Crystal record: TaHfN (P4/nmm)

TaHfN was built from TaNbN (P4/nmm; itself made from TaMoN by substitution) by replacing Nb by Hf.

How was it computed?
Structure relaxed by PBE in our DFT code. Relaxed separately: the machine-learned potential MACE-MPA-0.

Computing times, on virtual CPUs of a shared Intel Xeon (Granite Rapids) server
Method | k-points | One run
PBE (our DFT code) | 13×13×5 | 55 s on 1 CPU
r2SCAN (VASP) | 13×13×5 | not given
MACE-MPA-0 | n/a | under 1 s on 1 CPU
One run is the wall time to compute the 6-atom cell from scratch, at fixed geometry with those k-points, plus any analysis of its bands, orbitals and charges, which differs between methods.

The density of states is a broadened average over interpolated bands, and can be 20% or more from the value at the Fermi level itself.

What does the calculation predict?
Property | PBE | MACE-MPA-0
Formation energy (eV/atom) | −0.713 | −0.812
Volume per atom (Å³) | 14.63 | 14.54
Bulk modulus (GPa) | 207 | 195
Density of states at E_F (states/eV per atom) | 0.47 | n/a
Shear modulus (GPa) | 78 | 62
Debye temperature from elasticity (K) | 322 | 287
Highest phonon at Γ (cm⁻¹) | 492 | 414

It has no band gap in PBE, and the states at the Fermi level are mainly Hf d and Ta d.

What is known of its stability?
At 0 K, PBE finds no imaginary vibration at the zone centre.

Where are the atoms?
{"space_group": "P4/nmm (No. 129, origin choice 1)", "abc_angstrom": [3.114, 3.114, 9.049], "angles": [90, 90, 90], "sites": [["N", "2c", 0, 0.5, 0.3688], ["Hf", "2c", 0, 0.5, 0.1215], ["Ta", "2c", 0.5, 0, 0.3877]]}